Relaxed structures: Al3AsSeS2

In Al3AsSeS2, every As atom was replaced by P or Sb. Each began in the structure of Al3AsSeS2, and the atoms and the lattice relaxed within its symmetry.

Al3AsSeS2 (Cm), unstable to distortion according to a learned potential, relaxed in rev-vdW-DF2 (VASP):
{"group": "Cm", "cell": {"a": 6.346, "b": 10.429, "c": 5.365, "beta": 125.08}, "sites": [["Al", "2a", 0.0209, 0.5, 0.3063], ["Al", "4b", 0.1073, 0.2405, 0.7579], ["As", "2a", 0.4854, 0.5, 0.5658], ["S", "4b", 0.2971, 0.1731, 0.2691], ["Se", "2a", 0.185, 0.5, 0.9851]]}

Al3PSeS2 (Cm), relaxed in rev-vdW-DF2 (VASP):
{"group": "Cm", "cell": {"a": 6.355, "b": 9.897, "c": 6.002, "beta": 121.83}, "sites": [["Al", "2a", 0.3044, 0.5, 0.3338], ["Al", "4b", 0.4469, 0.1469, 0.6074], ["P", "2a", 0.2631, 0.5, 0.6957], ["S", "4b", 0.0247, 0.191, 0.363], ["Se", "2a", 0.4004, 0, 0.9405]]}

Al3SbSeS2 (Cm), unstable to distortion according to a learned potential, relaxed in rev-vdW-DF2 (VASP):
{"group": "Cm", "cell": {"a": 6.409, "b": 10.549, "c": 5.43, "beta": 123.67}, "sites": [["Al", "2a", 0.0005, 0.5, 0.2742], ["Al", "4b", 0.108, 0.2597, 0.7687], ["S", "4b", 0.3019, 0.1748, 0.2663], ["Sb", "2a", 0.4981, 0.5, 0.5969], ["Se", "2a", 0.1817, 0.5, 0.97]]}

Al3SbSeS2 (Cm), held on the lattice of Al3AsSeS2, relaxed in r2SCAN+rVV10 (VASP):
{"group": "Cm", "cell": {"a": 6.395, "b": 10.364, "c": 5.371, "beta": 125.26}, "sites": [["Al", "2a", 0.4835, 0, 0.2367], ["Al", "4b", 0.1149, 0.2609, 0.7744], ["S", "4b", 0.3052, 0.1754, 0.2701], ["Sb", "2a", 0.4867, 0.5, 0.6149], ["Se", "2a", 0.1896, 0.5, 0.9703]]}

Al3SbSeS2 (Cm), held on the lattice of Al3AsSeS2, relaxed in rev-vdW-DF2 (VASP):
{"group": "Cm", "cell": {"a": 6.346, "b": 10.43, "c": 5.366, "beta": 125.07}, "sites": [["Al", "2a", 0.4908, 0, 0.27], ["Al", "4b", 0.1281, 0.2608, 0.7701], ["S", "4b", 0.2893, 0.1757, 0.2652], ["Sb", "2a", 0.4983, 0.5, 0.6049], ["Se", "2a", 0.1761, 0.5, 0.9655]]}
